Computed properties of GeBi2STe3 (R3m)

This crystal was built from GeSb2STe3 (R3m; itself made from GeSb2Te4 by substitution) by replacing Sb by Bi.

How was it computed?
We optimised the atoms and lattice with plane-wave rev-vdW-DF2 in VASP, keeping the symmetry.

Computing times, on virtual CPUs of a shared server
Method | k-points | One run
rev-vdW-DF2 (VASP) | 9×9×9 | 2.1 min on 6 CPUs
r2SCAN+rVV10 (VASP) | 9×9×9 | 9.4 min on 2 CPUs
HSE06 (VASP) | 5×5×5 | 6.4 min on 12 CPUs
One run is the wall time to compute the 7-atom cell from scratch, at fixed geometry with those k-points, plus any analysis of its bands, orbitals and charges, which differs between methods.

The formation energy's elemental references include the S8 molecule.

Where are the atoms?
data_GeBi2STe3
_symmetry_space_group_name_H-M 'R3m'
_symmetry_Int_Tables_number 160
_cell_length_a 4.265
_cell_length_b 4.265
_cell_length_c 40.407
_cell_angle_alpha 90
_cell_angle_beta 90
_cell_angle_gamma 120
loop_
_atom_site_label
_atom_site_fract_x
_atom_site_fract_y
_atom_site_fract_z
S1 0 0 0.2888
Ge1 0 0 0.5753
Bi1 0 0 0.4279
Bi2 0 0 0.9896
Te1 0 0 0.873
Te2 0 0 0.1389
Te3 0 0 0.7065

Ge has 3 Te at 2.85 Å.

What does the calculation predict?
Formation energy (eV/atom): rev-vdW-DF2 gives −0.222
Volume per atom (Å³): rev-vdW-DF2 gives 30.31

What is known of its stability?
At 0 K, local-orbital LDA in the program CP2K finds no imaginary vibration at the zone centre.